Relaxed structures: Ni2In2Bi

In Ni2In2Bi, every Ni atom was replaced by Cu, Pd, Ag or Au. Each began in the structure of Ni2In2Bi, and the atoms and the lattice relaxed within its symmetry.

Ni2In2Bi (P3m1), relaxed in r2SCAN (VASP):
{"group": "P3m1", "cell": {"a": 4.358, "c": 11.856}, "sites": [["Bi", "1a", 0, 0, 0.019], ["Bi", "1b", "1/3", "2/3", 0.8074], ["In", "1a", 0, 0, 0.4946], ["In", "1b", "1/3", "2/3", 0.3388], ["In", "1c", "2/3", "1/3", 0.1989], ["In", "1c", "2/3", "1/3", 0.6509], ["Ni", "1b", "1/3", "2/3", 0.1175], ["Ni", "1b", "1/3", "2/3", 0.5637], ["Ni", "1c", "2/3", "1/3", 0.4293], ["Ni", "1c", "2/3", "1/3", 0.8799]]}

Ni2In2Bi (P3m1), relaxed in PBEsol (SIESTA):
{"group": "P3m1", "cell": {"a": 4.431, "c": 11.206}, "sites": [["Bi", "1a", 0, 0, 0.0132], ["Bi", "1b", "1/3", "2/3", 0.8138], ["In", "1a", 0, 0, 0.4951], ["In", "1b", "1/3", "2/3", 0.3302], ["In", "1c", "2/3", "1/3", 0.1887], ["In", "1c", "2/3", "1/3", 0.6581], ["Ni", "1b", "1/3", "2/3", 0.0975], ["Ni", "1b", "1/3", "2/3", 0.5622], ["Ni", "1c", "2/3", "1/3", 0.4258], ["Ni", "1c", "2/3", "1/3", 0.9154]]}

Cu2In2Bi (P3m1), relaxed in PBEsol (SIESTA):
{"group": "P3m1", "cell": {"a": 4.461, "c": 12.18}, "sites": [["Bi", "1a", 0, 0, 0.0123], ["Bi", "1b", "1/3", "2/3", 0.808], ["Cu", "1b", "1/3", "2/3", 0.1163], ["Cu", "1b", "1/3", "2/3", 0.5637], ["Cu", "1c", "2/3", "1/3", 0.4277], ["Cu", "1c", "2/3", "1/3", 0.8934], ["In", "1a", 0, 0, 0.4918], ["In", "1b", "1/3", "2/3", 0.3352], ["In", "1c", "2/3", "1/3", 0.1933], ["In", "1c", "2/3", "1/3", 0.6583]]}

Pd2In2Bi (P3m1), relaxed in PBEsol (SIESTA):
{"group": "P3m1", "cell": {"a": 4.636, "c": 11.529}, "sites": [["Bi", "1a", 0, 0, 0.0113], ["Bi", "1b", "1/3", "2/3", 0.8158], ["In", "1a", 0, 0, 0.4975], ["In", "1b", "1/3", "2/3", 0.3295], ["In", "1c", "2/3", "1/3", 0.1846], ["In", "1c", "2/3", "1/3", 0.663], ["Pd", "1b", "1/3", "2/3", 0.0984], ["Pd", "1b", "1/3", "2/3", 0.5648], ["Pd", "1c", "2/3", "1/3", 0.4236], ["Pd", "1c", "2/3", "1/3", 0.9114]]}

Ag2In2Bi (P3m1), unstable to distortion according to a learned potential, relaxed in PBEsol (SIESTA):
{"group": "P3m1", "cell": {"a": 4.714, "c": 12.593}, "sites": [["Ag", "1b", "1/3", "2/3", 0.1084], ["Ag", "1b", "1/3", "2/3", 0.568], ["Ag", "1c", "2/3", "1/3", 0.424], ["Ag", "1c", "2/3", "1/3", 0.9037], ["Bi", "1a", 0, 0, 0.0099], ["Bi", "1b", "1/3", "2/3", 0.8065], ["In", "1a", 0, 0, 0.4907], ["In", "1b", "1/3", "2/3", 0.3319], ["In", "1c", "2/3", "1/3", 0.1906], ["In", "1c", "2/3", "1/3", 0.6663]]}

Au2In2Bi (P3m1), relaxed in r2SCAN (VASP):
{"group": "P3m1", "cell": {"a": 4.584, "c": 13.666}, "sites": [["Au", "1b", "1/3", "2/3", 0.127], ["Au", "1b", "1/3", "2/3", 0.589], ["Au", "1c", "2/3", "1/3", 0.3978], ["Au", "1c", "2/3", "1/3", 0.8912], ["Bi", "1a", 0, 0, 0.0072], ["Bi", "1b", "1/3", "2/3", 0.8126], ["In", "1a", 0, 0, 0.4954], ["In", "1b", "1/3", "2/3", 0.3364], ["In", "1c", "2/3", "1/3", 0.1842], ["In", "1c", "2/3", "1/3", 0.6591]]}

Au2In2Bi (P3m1), relaxed in PBEsol (SIESTA):
{"group": "P3m1", "cell": {"a": 4.668, "c": 12.885}, "sites": [["Au", "1b", "1/3", "2/3", 0.1177], ["Au", "1b", "1/3", "2/3", 0.5791], ["Au", "1c", "2/3", "1/3", 0.4087], ["Au", "1c", "2/3", "1/3", 0.8971], ["Bi", "1a", 0, 0, 0.0085], ["Bi", "1b", "1/3", "2/3", 0.8134], ["In", "1a", 0, 0, 0.4949], ["In", "1b", "1/3", "2/3", 0.3368], ["In", "1c", "2/3", "1/3", 0.1834], ["In", "1c", "2/3", "1/3", 0.6606]]}

Pd2In2Bi (P3m1), held on the lattice of Ni2In2Bi, relaxed in PBE (VASP):
{"group": "P3m1", "cell": {"a": 4.427, "c": 11.833}, "sites": [["Bi", "1a", 0, 0, 0.011], ["Bi", "1b", "1/3", "2/3", 0.8105], ["In", "1a", 0, 0, 0.4958], ["In", "1b", "1/3", "2/3", 0.3312], ["In", "1c", "2/3", "1/3", 0.1909], ["In", "1c", "2/3", "1/3", 0.6608], ["Pd", "1b", "1/3", "2/3", 0.1052], ["Pd", "1b", "1/3", "2/3", 0.5694], ["Pd", "1c", "2/3", "1/3", 0.4212], ["Pd", "1c", "2/3", "1/3", 0.9038]]}

Pd2In2Bi (P3m1), held on the lattice of Ni2In2Bi, relaxed in PBEsol (SIESTA):
{"group": "P3m1", "cell": {"a": 4.43, "c": 11.208}, "sites": [["Bi", "1a", 0, 0, 0.011], ["Bi", "1b", "1/3", "2/3", 0.8134], ["In", "1a", 0, 0, 0.497], ["In", "1b", "1/3", "2/3", 0.328], ["In", "1c", "2/3", "1/3", 0.1863], ["In", "1c", "2/3", "1/3", 0.6646], ["Pd", "1b", "1/3", "2/3", 0.096], ["Pd", "1b", "1/3", "2/3", 0.5666], ["Pd", "1c", "2/3", "1/3", 0.4224], ["Pd", "1c", "2/3", "1/3", 0.9146]]}
